Relaxed structures: HfZrSbAs

The Zr and Hf atoms of HfZrSbAs were arranged in different patterns on the sites that they share. All patterns used one cell of 16 atoms with 8 of these sites, and the atoms and the lattice relaxed.

HfZrSbAs (P-6m2), relaxed in PBEsol (our DFT code):
{"group": "P-6m2", "cell": {"a": 3.87, "c": 13.191}, "sites": [["As", "2i", "2/3", "1/3", 0.2532], ["Hf", "2g", 0, 0, 0.3586], ["Sb", "1a", 0, 0, 0], ["Sb", "1d", "1/3", "2/3", 0.5], ["Zr", "2h", "1/3", "2/3", 0.1441]]}

HfZrSbAs (P-6m2), relaxed in mBEEF (VASP):
{"group": "P-6m2", "cell": {"a": 3.87, "c": 13.17}, "sites": [["As", "2i", "2/3", "1/3", 0.2547], ["Hf", "2g", 0, 0, 0.3592], ["Sb", "1a", 0, 0, 0], ["Sb", "1d", "1/3", "2/3", 0.5], ["Zr", "2h", "1/3", "2/3", 0.1447]]}

HfZrSbAs (P63mc), relaxed in r2SCAN (our DFT code):
{"group": "P6_3mc", "cell": {"a": 3.918, "c": 13.258}, "sites": [["As", "2a", 0, 0, 0.2446], ["Hf", "2b", "1/3", "2/3", 0.6395], ["Sb", "2b", "1/3", "2/3", 0.9986], ["Zr", "2b", "1/3", "2/3", 0.3545]]}

HfZrSbAs (P63mc), relaxed in PBEsol (our DFT code):
{"group": "P6_3mc", "cell": {"a": 3.87, "c": 13.196}, "sites": [["As", "2a", 0, 0, 0.255], ["Hf", "2b", "1/3", "2/3", 0.8604], ["Sb", "2b", "1/3", "2/3", 0.5017], ["Zr", "2b", "1/3", "2/3", 0.1457]]}

HfZrSbAs (P63mc), relaxed in mBEEF (VASP):
{"group": "P6_3mc", "cell": {"a": 3.87, "c": 13.174}, "sites": [["As", "2a", 0, 0, 0.2558], ["Hf", "2b", "1/3", "2/3", 0.3603], ["Sb", "2b", "1/3", "2/3", 0.001], ["Zr", "2b", "1/3", "2/3", 0.6457]]}

HfZrSbAs (P3m1), relaxed in PBEsol (our DFT code):
{"group": "P3m1", "cell": {"a": 3.87, "c": 26.388}, "sites": [["As", "1a", 0, 0, 0.1256], ["As", "1a", 0, 0, 0.3785], ["As", "1a", 0, 0, 0.6285], ["As", "1a", 0, 0, 0.8756], ["Hf", "1b", "1/3", "2/3", 0.6811], ["Hf", "1b", "1/3", "2/3", 0.8223], ["Hf", "1c", "2/3", "1/3", 0.4314], ["Hf", "1c", "2/3", "1/3", 0.9288], ["Sb", "1b", "1/3", "2/3", 0.502], ["Sb", "1b", "1/3", "2/3", 0.9993], ["Sb", "1c", "2/3", "1/3", 0.2518], ["Sb", "1c", "2/3", "1/3", 0.7518], ["Zr", "1b", "1/3", "2/3", 0.1796], ["Zr", "1b", "1/3", "2/3", 0.3238], ["Zr", "1c", "2/3", "1/3", 0.0715], ["Zr", "1c", "2/3", "1/3", 0.5741]]}

HfZrSbAs (P3m1), relaxed in mBEEF (VASP):
{"group": "P3m1", "cell": {"a": 3.869, "c": 26.347}, "sites": [["As", "1a", 0, 0, 0.125], ["As", "1a", 0, 0, 0.3795], ["As", "1a", 0, 0, 0.6295], ["As", "1a", 0, 0, 0.875], ["Hf", "1b", "1/3", "2/3", 0.6816], ["Hf", "1b", "1/3", "2/3", 0.8223], ["Hf", "1c", "2/3", "1/3", 0.4318], ["Hf", "1c", "2/3", "1/3", 0.9278], ["Sb", "1b", "1/3", "2/3", 0.5021], ["Sb", "1b", "1/3", "2/3", 0.998], ["Sb", "1c", "2/3", "1/3", 0.252], ["Sb", "1c", "2/3", "1/3", 0.752], ["Zr", "1b", "1/3", "2/3", 0.1795], ["Zr", "1b", "1/3", "2/3", 0.3243], ["Zr", "1c", "2/3", "1/3", 0.0706], ["Zr", "1c", "2/3", "1/3", 0.5746]]}

HfZrSbAs (P-3m1), relaxed in r2SCAN (our DFT code):
{"group": "P-3m1", "cell": {"a": 3.919, "c": 26.505}, "sites": [["As", "1a", 0, 0, 0], ["As", "1b", 0, 0, 0.5], ["As", "2c", 0, 0, 0.2535], ["Hf", "2d", "1/3", "2/3", 0.553], ["Hf", "2d", "1/3", "2/3", 0.6939], ["Sb", "2d", "1/3", "2/3", 0.3766], ["Sb", "2d", "1/3", "2/3", 0.8734], ["Zr", "2d", "1/3", "2/3", 0.0544], ["Zr", "2d", "1/3", "2/3", 0.1986]]}

HfZrSbAs (P-3m1), relaxed in PBEsol (our DFT code):
{"group": "P-3m1", "cell": {"a": 3.87, "c": 26.384}, "sites": [["As", "1a", 0, 0, 0], ["As", "1b", 0, 0, 0.5], ["As", "2c", 0, 0, 0.2529], ["Hf", "2d", "1/3", "2/3", 0.5531], ["Hf", "2d", "1/3", "2/3", 0.6943], ["Sb", "2d", "1/3", "2/3", 0.3764], ["Sb", "2d", "1/3", "2/3", 0.8737], ["Zr", "2d", "1/3", "2/3", 0.0542], ["Zr", "2d", "1/3", "2/3", 0.1984]]}

HfZrSbAs (P-3m1), relaxed in mBEEF (VASP):
{"group": "P-3m1", "cell": {"a": 3.87, "c": 26.342}, "sites": [["As", "1a", 0, 0, 0], ["As", "1b", 0, 0, 0.5], ["As", "2c", 0, 0, 0.2544], ["Hf", "2d", "1/3", "2/3", 0.5526], ["Hf", "2d", "1/3", "2/3", 0.6934], ["Sb", "2d", "1/3", "2/3", 0.3771], ["Sb", "2d", "1/3", "2/3", 0.873], ["Zr", "2d", "1/3", "2/3", 0.0546], ["Zr", "2d", "1/3", "2/3", 0.1994]]}
